Crystal record: MgGeZn2S2O2 (Pmm2)

MgGeZn2S2O2 was derived from MgSnZn2O4 (Pmm2; itself made from SnO by substitution) by replacing Sn by Ge, then replacing 50% of the O by S in an ordered pattern.

How was it computed?
The DFT code relaxed the cell in HSE06, with the DFT code's soft PAW datasets, plane waves to 420 eV, Gaussian smearing of 0.02 eV. A copy was also relaxed with r2SCAN and the machine-learned potential MACE-MPA-0.

Computing times, on virtual CPUs of a shared AMD EPYC server
Method | k-points | One run
HSE06 | 8×4×6 | 70 s on 4 CPUs
r2SCAN | 8×4×6 | 82 s on 1 CPU
MACE-MPA-0 | n/a | under 1 s on 1 CPU
One run is the wall time to compute the 8-atom cell from scratch, at fixed geometry with those k-points, plus any analysis of its bands, orbitals and charges, which differs between methods.

A machine-learned potential finds that this structure, once disturbed, distorts and gains at least 17 meV per atom. The formation energy's elemental references include the S8 molecule.

Where are the atoms?
The crystal is orthorhombic (Pmm2). Its primitive cell in POSCAR format:
MgGeZn2S2O2
1.0
3.4696 0 0
0 7.8271 0
0 0 5.5009
S O Mg Zn Ge
2 2 1 2 1
Direct
0.5 0 0.6153
0.5 0.5 0.8622
0 0.7987 0.1003
0 0.2013 0.1003
0 0 0.3134
0.5 0.8005 0.9198
0.5 0.1995 0.9198
0 0.5 0.1688

What does the calculation predict?
Property | Method and value
Band gap (eV) | HSE06 gives 2.53, r2SCAN gives 1.97
Formation energy (eV/atom) | HSE06 gives −1.144, r2SCAN gives −1.213, MACE-MPA-0 gives −1.160
Volume per atom (Å³) | HSE06 gives 18.67, r2SCAN gives 18.50, MACE-MPA-0 gives 18.84
Harmonic-mean electron mass (m_e) | r2SCAN gives 0.568
Harmonic-mean hole mass (m_e) | r2SCAN gives 1.20

In HSE06 the gap is indirect.

What is known of its stability?
At 0 K, HSE06 finds it unstable, with imaginary vibration at the zone centre (down to 130i cm⁻¹).